Crystal record: MgZnSe2 (Pmc21)

MgZnSe2 was derived from ZnO (P63mc) by replacing O by Se, then making a 1 + 1 superlattice of Zn and Mg (11-20) planes.

How was it computed?
The geometry is from PBEsol (VASP, 450 eV cutoff) under symmetry constraints. Single-point runs followed with the hybrid PBE0 (VASP) and r2SCAN (VASP). Values from the machine-learned potential PET-OMat-S follow a separate relaxation.

Computing times, on virtual CPUs of a shared server
Method | k-points | One run
PBEsol (VASP) | 7×4×4 | 1.7 min on 1 CPU
r2SCAN (VASP) | 7×4×4 | 3.4 min on 4 CPUs
PBE0 (VASP) | 4×2×2 | 6.4 min on 2 CPUs
PET-OMat-S | n/a | under 1 s on 1 CPU
One run is the wall time to compute the 8-atom cell from scratch, at fixed geometry with those k-points, plus any analysis of its bands, orbitals and charges, which differs between methods.

What does the calculation predict?
Property | Method and value
Band gap (eV) | PBEsol gives 1.81, PBE0 gives 3.69, r2SCAN gives 2.54
Formation energy (eV/atom) | PBEsol gives −0.928, PET-OMat-S gives −0.971
Volume per atom (Å³) | PBEsol gives 24.27, PET-OMat-S gives 25.30
Bulk modulus (GPa) | PET-OMat-S gives 49
Harmonic-mean electron mass (m_e) | PBEsol gives 0.144, r2SCAN gives 0.178
Harmonic-mean hole mass (m_e) | PBEsol gives 0.38, r2SCAN gives 0.45

In PBEsol the gap is direct in this ordered cell; the valence edge is mainly Se p; the conduction edge is mainly Se s and Zn s.

What is known of its stability?
At 0 K, PET-OMat-S finds no imaginary vibration in a supercell of 32 atoms.

Where are the atoms?
The crystal is orthorhombic (Pmc21). Its primitive cell in fractional coordinates:
a, b, c = 4.081, 6.683, 7.12 Å; α, β, γ = 90°, 90°, 90°
Se 0 0.112 0.3259
Se 0.5 0.1318 0.8449
Se 0 0.612 0.6741
Se 0.5 0.6318 0.1551
Mg 0 0.4972 0.3289
Mg 0 0.9972 0.6711
Zn 0.5 0.4982 0.8361
Zn 0.5 0.9982 0.1639

Mg has 4 Se at 2.55 to 2.57 Å; Zn has 4 Se at 2.44 to 2.46 Å.